Relaxed structures: PrRu4As12

In PrRu4As12, one Ru atom in 8 was replaced by Mn or Ir. All runs used one cell of 34 atoms, in which the atoms and the lattice relaxed.

PrRu4As12 (Im-3), spin-polarized, relaxed in PBEsol (VASP):
{"group": "Im-3", "cell": {"a": 8.48}, "sites": [["As", "24g", 0, 0.1502, 0.3471], ["Pr", "2a", 0, 0, 0], ["Ru", "8c", 0.25, 0.25, 0.25]]}

Mn substituting for Ru in PrRu4As12 (Im-3), 1 in 8, spin-polarized, relaxed in PBEsol (VASP):
{"group": "R-3", "cell": {"a": 11.995, "c": 14.701}, "sites": [["As", "18f", 0.0153, 0.18, 0.5844], ["As", "18f", 0.0159, 0.1819, 0.0838], ["As", "18f", 0.0515, 0.601, 0.851], ["As", "18f", 0.0518, 0.601, 0.3509], ["Mn", "3b", 0, 0, 0.5], ["Pr", "6c", 0, 0, 0.2477], ["Ru", "3a", 0, 0, 0], ["Ru", "9d", 0, 0.5, 0.5], ["Ru", "9e", 0, 0.5, 0]]}

Ir substituting for Ru in PrRu4As12 (Im-3), 1 in 8, spin-polarized, relaxed in PBEsol (VASP):
{"group": "R-3", "cell": {"a": 11.998, "c": 14.71}, "sites": [["As", "18f", 0.0156, 0.1816, 0.0839], ["As", "18f", 0.0164, 0.1833, 0.5854], ["As", "18f", 0.0517, 0.601, 0.8511], ["As", "18f", 0.0522, 0.6011, 0.3513], ["Ir", "3b", 0, 0, 0.5], ["Pr", "6c", 0, 0, 0.2457], ["Ru", "3a", 0, 0, 0], ["Ru", "9d", 0, 0.5, 0.5], ["Ru", "9e", 0, 0.5, 0]]}
